Relaxed structures: TaRh2Al

In TaRh2Al, every Ta atom was replaced by Mo or W. Each began in the structure of TaRh2Al, and the atoms and the lattice relaxed within its symmetry.

MoRh2Al (I4/mmm), spin-polarized, relaxed in r2SCAN (doubtful):
{"group": "I4/mmm", "cell": {"a": 3.956, "c": 7.287}, "sites": [["Al", "2b", 0, 0, 0.5], ["Mo", "2a", 0, 0, 0], ["Rh", "4d", 0, 0.5, 0.25]]}

WRh2Al (I4/mmm), relaxed in r2SCAN:
{"group": "I4/mmm", "cell": {"a": 3.934, "c": 7.359}, "sites": [["Al", "2b", 0, 0, 0.5], ["Rh", "4d", 0, 0.5, 0.25], ["W", "2a", 0, 0, 0]]}

WRh2Al (I4/mmm), held on the lattice of TaRh2Al, relaxed in PBEsol:
{"group": "I4/mmm", "cell": {"a": 4.03, "c": 7.165}, "sites": [["Al", "2b", 0, 0, 0.5], ["Rh", "4d", 0, 0.5, 0.25], ["W", "2a", 0, 0, 0]]}

WRh2Al (I4/mmm), held on the lattice of TaRh2Al, relaxed in r2SCAN:
{"group": "I4/mmm", "cell": {"a": 4.053, "c": 7.172}, "sites": [["Al", "2b", 0, 0, 0.5], ["Rh", "4d", 0, 0.5, 0.25], ["W", "2a", 0, 0, 0]]}
